CdZnAs4 (F222)

The starting structure is that of CdAs2 (I4_122), with half of the Cd replaced by Zn in one ordered arrangement.

Method
PBE: plane-wave DFT, gave the structure
HSE06: hybrid DFT, at the PBE geometry
PET-OMat-S: machine-learned potential, relaxed for itself
r2SCAN: meta-GGA DFT, relaxed for itself

Computing times, on virtual CPUs of a shared Intel Xeon (Granite Rapids) server
Method | k-points | One run
PBE | 9×9×9 | 2.8 min on 2 CPUs
r2SCAN | 9×9×9 | 3.1 min on 2 CPUs
HSE06 | 5×5×5 | 2.4 min on 4 CPUs
PET-OMat-S | n/a | under 1 s on 1 CPU
One run is the wall time to compute the 6-atom cell from scratch, at fixed geometry with those k-points, plus any analysis of its bands, orbitals and charges, which differs between methods.

Structure
The crystal is orthorhombic (F222). Its primitive cell in fractional coordinates:
a, b, c = 4.6, 5.932, 6.195 Å; α, β, γ = 98.28°, 68.2°, 112.82°
Zn 0.75 0.5 0.5
As 0.4402 0.7967 0.6859
As 0.8739 0.2033 0.6859
As 0.3294 0.2033 0.3141
As 0.3565 0.7967 0.3141
Cd 0 0 0

Zn has 4 As at 2.57 Å; Cd has 4 As at 2.76 Å.

Properties
Property | PBE | HSE06 | PET-OMat-S | r2SCAN
Band gap (eV) | 0.18 | 0.91 | n/a | 0.71
Formation energy (eV/atom) | −0.090 | n/a | −0.063 | n/a
Volume per atom (Å³) | 24.11 | n/a | 24.45 | 23.37
Bulk modulus (GPa) | 41 | n/a | 37 | 49
Shear modulus (GPa) | 22 | n/a | 20 | 27
Debye temperature from elasticity (K) | 232 | n/a | 219 | 252
Highest TO phonon at Γ (cm⁻¹) | 245 | n/a | 245 | 261

Stability
At 0 K, PBE finds no imaginary vibration at the zone centre.